Relaxed structures: InGaSe2

Biaxial strain was applied to InGaSe2 in the (001) plane. Positive strain is tensile. Indices refer to the conventional cell of the ordered crystal (I222). On the tetragonal axes of the simpler crystal in which Ga and In aren't told apart, (001) is of the type {100}. The atoms and the rest of the lattice relaxed, so that the only stress is the imposed one.

InGaSe2 (I222), -2% biaxial strain in the (001) plane, relaxed in PBE (VASP):
{"group": "I222", "cell": {"a": 6.486, "b": 7.834, "c": 8.221}, "sites": [["Ga", "2a", 0, 0, 0], ["Ga", "2d", 0, 0.5, 0], ["In", "2b", 0, 0.5, 0.5], ["In", "2c", 0, 0, 0.5], ["Se", "8k", 0.2295, 0.3243, 0.8305]]}

InGaSe2 (I222), -1% biaxial strain in the (001) plane, relaxed in PBE (VASP):
{"group": "I222", "cell": {"a": 6.552, "b": 7.914, "c": 8.149}, "sites": [["Ga", "2a", 0, 0, 0], ["Ga", "2d", 0, 0.5, 0], ["In", "2b", 0, 0.5, 0.5], ["In", "2c", 0, 0, 0.5], ["Se", "8k", 0.2297, 0.3257, 0.8307]]}

InGaSe2 (I222), +1% biaxial strain in the (001) plane, relaxed in PBE (VASP):
{"group": "I222", "cell": {"a": 6.685, "b": 8.021, "c": 8.074}, "sites": [["Ga", "2a", 0, 0, 0], ["Ga", "2c", 0, 0, 0.5], ["In", "2b", 0, 0.5, 0.5], ["In", "2d", 0, 0.5, 0], ["Se", "8k", 0.2301, 0.1689, 0.329]]}

InGaSe2 (I222), +2% biaxial strain in the (001) plane, relaxed in PBE (VASP):
{"group": "I222", "cell": {"a": 6.751, "b": 7.962, "c": 8.154}, "sites": [["Ga", "2a", 0, 0, 0], ["Ga", "2c", 0, 0, 0.5], ["In", "2b", 0, 0.5, 0.5], ["In", "2d", 0, 0.5, 0], ["Se", "8k", 0.2303, 0.1689, 0.3308]]}

InGaSe2 (I222), +2% biaxial strain in the (001) plane, other dimensions held, relaxed in PBE (VASP):
{"group": "I222", "cell": {"a": 6.751, "b": 8.083, "c": 8.154}, "sites": [["Ga", "2a", 0, 0, 0], ["Ga", "2c", 0, 0, 0.5], ["In", "2b", 0, 0.5, 0.5], ["In", "2d", 0, 0.5, 0], ["Se", "8k", 0.2302, 0.1671, 0.3312]]}
